Computed properties of Lu3Pt2PdBi3 (Imm2)

This crystal was derived from Lu3Pt2NiBi3 (Imm2; itself made from LuPtBi by substitution) by replacing Ni by Pd.

PBEsol: plane-wave DFT (VASP), gave the structure
PET-OMat-S: machine-learned potential, relaxed for itself

Computing times, on virtual CPUs of a shared server
Method | k-points | One run
PBEsol (VASP) | 8×8×8 | 2 min on 12 CPUs
LAK (VASP) | 8×8×8 | 7.8 min on 16 CPUs
PET-OMat-S | n/a | under 1 s on 1 CPU
One run is the wall time to compute the 9-atom cell from scratch, at fixed geometry with those k-points, plus any analysis of its bands, orbitals and charges, which differs between methods.

The density of states is a broadened average over interpolated bands, and can be 20% or more from the value at the Fermi level itself. The orbitals' densities at the program's own Fermi level add up to more than the PBEsol density of states. Two such values in three are over 10% too low, and some by half.

The crystal is orthorhombic (Imm2). Its primitive cell in extended XYZ format, in Å:
9
Lattice="-4.6422 0 0 0 0 -6.5628 2.3211 -6.9591 -3.2814" pbc="T T T"
Pd 0 0 -4.929
Lu 0 -2.325 -3.27
Lu -2.321 -4.635 -6.551
Lu -2.321 0 -0.023
Pt -2.321 -2.324 -1.636
Pt 0 -4.635 -4.918
Bi 0 -2.307 -6.551
Bi -2.321 -4.652 -3.269
Bi -2.321 0 -3.308

At 0 K, PET-OMat-S finds no imaginary vibration in a supercell of 72 atoms.

Property | PBEsol | PET-OMat-S
Formation energy (eV/atom) | −0.989 | −0.937
Volume per atom (Å³) | 23.56 | 24.65
Bulk modulus (GPa) | n/a | 88
Density of states at E_F (states/eV per atom) | 0.05 | n/a

It has no band gap in PBEsol.